Relaxed structures: YSc2Ga2N5

In YSc2Ga2N5, one Ga atom in 6 was replaced by Al or Cd. All runs used one cell of 30 atoms, in which the atoms and the lattice relaxed.

Al substituting for Ga in YSc2Ga2N5 (R-3m), 1 in 6, relaxed in PBEsol:
30
Lattice="-0.0003 -5.4969 0.0002 -4.76 2.7482 -0.0004 1.5858 -0.9156 -12.5878" pbc="T T T"
N -1.588 -0.916 -12.586
Sc -1.588 -2.746 -11.299
Sc -3.172 -0.001 -11.3
Sc -0.003 -0.001 -11.299
N -1.588 -4.579 -10.049
N -3.175 -1.832 -10.049
N 0 -1.832 -10.049
Ga 0.001 -3.663 -8.873
Ga -1.589 -0.915 -8.872
Ga -3.174 1.83 -8.874
N -1.587 -2.748 -7.711
N -3.173 0 -7.709
N 0 0 -7.711
Y -1.583 -4.578 -6.288
Y -3.174 -1.837 -6.288
Y -0.004 -1.83 -6.288
N 0.033 -3.645 -4.859
N -1.621 -0.896 -4.859
N -3.174 1.793 -4.859
Ga -1.587 -2.748 -3.714
Al -3.174 0 -3.707
Ga 0 0 -3.714
N 0.035 -1.853 -2.556
N -3.174 -1.792 -2.557
N -1.622 0.896 -2.557
Sc -3.174 -3.661 -1.295
Sc -0.004 -3.667 -1.295
Sc -1.583 -0.918 -1.295
N -1.587 -2.748 -0.007
N 0 0 -0.007

Cd substituting for Ga in YSc2Ga2N5 (R-3m), 1 in 6, relaxed in PBEsol:
30
Lattice="0.0013 -5.5675 -0.0014 -4.8236 2.7849 0.0027 1.6133 -0.9314 -12.6165" pbc="T T T"
N 0.007 -3.715 -12.575
N -1.601 -0.931 -12.594
N -3.21 1.853 -12.572
Sc 0.014 -5.567 -11.321
Sc -1.601 -2.794 -11.32
Sc -3.217 0.001 -11.312
N -3.207 -1.859 -10.077
N 0.002 -1.857 -10.078
N -1.6 0.924 -10.077
Ga -3.213 -3.7 -8.894
Ga -0.008 -3.718 -8.895
Ga -1.596 -0.934 -8.899
N 0.004 -5.569 -7.754
N -1.605 -2.785 -7.752
N -3.214 0 -7.773
Y 0.018 -1.866 -6.321
Y -3.212 -1.839 -6.32
Y -1.62 0.917 -6.32
N -0.09 -3.767 -4.955
N -3.212 -3.605 -4.953
N -1.512 -0.983 -4.954
Ga 0.004 -5.569 -3.733
Ga -1.604 -2.786 -3.732
Cd -3.213 0 -3.72
N -1.509 -4.583 -2.468
N -3.215 -1.968 -2.467
N -0.096 -1.8 -2.468
Sc 0.012 -3.706 -1.284
Sc -1.617 -0.922 -1.284
Sc -3.216 1.844 -1.281
